Relaxed structures: NaLaTi2O6

Shear strain was applied to NaLaTi2O6 between [100] and [001]. The strain is the decrease of the right angle between them, in hundredths of a radian. Only the atoms relaxed in the strained cells.

NaLaTi2O6 (P4/mmm), +1.8% shear strain between [100] and [001], relaxed in PBE (VASP):
{"group": "P2/m", "cell": {"a": 3.892, "b": 3.892, "c": 7.871, "beta": 91.03}, "sites": [["La", "1c", 0, 0, 0.5], ["Na", "1a", 0, 0, 0], ["O", "1e", 0.5, 0.5, 0], ["O", "1h", 0.5, 0.5, 0.5], ["O", "2m", 0.4918, 0, 0.2668], ["O", "2n", 0.0052, 0.5, 0.7329], ["Ti", "2n", 0.4979, 0.5, 0.2406]]}

NaLaTi2O6 (P4/mmm), +3.6% shear strain between [100] and [001], relaxed in PBE (VASP):
{"group": "P2/m", "cell": {"a": 3.893, "b": 3.892, "c": 7.872, "beta": 92.06}, "sites": [["La", "1c", 0, 0, 0.5], ["Na", "1a", 0, 0, 0], ["O", "1e", 0.5, 0.5, 0], ["O", "1h", 0.5, 0.5, 0.5], ["O", "2m", 0.4843, 0, 0.2664], ["O", "2n", 0.0101, 0.5, 0.7324], ["Ti", "2n", 0.4957, 0.5, 0.2405]]}

NaLaTi2O6 (P4/mmm), +5.4% shear strain between [100] and [001], relaxed in PBE (VASP):
{"group": "P2/m", "cell": {"a": 3.893, "b": 3.892, "c": 7.874, "beta": 93.09}, "sites": [["La", "1c", 0, 0, 0.5], ["Na", "1a", 0, 0, 0], ["O", "1e", 0.5, 0.5, 0], ["O", "1h", 0.5, 0.5, 0.5], ["O", "2m", 0.4766, 0, 0.2657], ["O", "2n", 0.0151, 0.5, 0.7315], ["Ti", "2n", 0.4935, 0.5, 0.2405]]}
